Crystal record: Mg2PtAl (P63/mmc)

The starting structure is a calculated one from the Open Quantum Materials Database.

Our DFT code relaxed the cell in r2SCAN, with our DFT code's soft PAW datasets, plane waves to 500 eV, Gaussian smearing of 0.1 eV. A copy was also relaxed with the hybrid HSE06 (our DFT code) and PBEsol (our DFT code).

Computing times, on virtual CPUs of a shared AMD EPYC server
Method | k-points | One run
r2SCAN (our DFT code) | 9×9×4 | 27 s on 1 CPU
r2SCAN (VASP) | 9×9×4 | not given
PBEsol (our DFT code) | 9×9×4 | 14 s on 1 CPU
OFR2 (VASP) | 9×9×4 | not given
TPSS (VASP) | 9×9×4 | not given
HISS (our DFT code) | 7×7×3 | 53 s on 2 CPUs
HSE06 (our DFT code) | 7×7×3 | 50 s on 2 CPUs
RPA@r2SCAN (VASP) | n/a | not given
One run is the wall time to compute the 8-atom cell from scratch, at fixed geometry with those k-points, plus any analysis of its bands, orbitals and charges, which differs between methods. The RPA's time for a cell covers about twenty starts of its program, on the primitive cell and several k-meshes, which count as one run.

r2SCAN: This metal's shear constants change too much with the k-mesh or smearing to give. HSE06 tends to make a metal's bands too wide and its moments too large, so a GGA is often nearer to measurement. The density of states is a broadened average over interpolated bands, and can be 20% or more from the value at the Fermi level itself.

Property | Method and value
Formation energy (eV/atom) | r2SCAN gives −0.759, HSE06 gives −0.803, PBEsol gives −0.690
Volume per atom (Å³) | r2SCAN gives 17.69, HSE06 gives 17.71, PBEsol gives 17.58
Bulk modulus (GPa) | r2SCAN gives 98, HSE06 gives 96, PBEsol gives 96
Density of states at E_F (states/eV per atom) | r2SCAN gives 0.27, HSE06 gives 0.21, PBEsol gives 0.28
Shear modulus (GPa) | HSE06 gives 52
Debye temperature from elasticity (K) | HSE06 gives 365

It has no band gap in r2SCAN. It has none in HISS or HSE06 either. The force field EAM disagrees on the shear modulus, giving 13 GPa.

At 0 K, PBEsol finds no imaginary vibration at the zone centre. The RPA's numerical error is about 5 meV per atom in a crystal with a clear gap and 15 in one without, or at times three times that, so it doesn't resolve smaller differences. In RPA@r2SCAN (VASP), at the r2SCAN geometry, this crystal's formation energy from the elements is −0.722 eV/atom.

The crystal is hexagonal (P63/mmc). Its primitive cell in JSON:
{"lattice_angstrom": [[4.3683, 0.0, 0.0], [-2.1841, 3.783, 0.0], [0.0, 0.0, 8.562]], "species": ["Mg", "Mg", "Mg", "Mg", "Al", "Al", "Pt", "Pt"], "fractional": [[0.3333, 0.6667, 0.5813], [0.6667, 0.3333, 0.4187], [0.6667, 0.3333, 0.0813], [0.3333, 0.6667, 0.9187], [0.0, 0.0, 0.25], [0.0, 0.0, 0.75], [0.3333, 0.6667, 0.25], [0.6667, 0.3333, 0.75]]}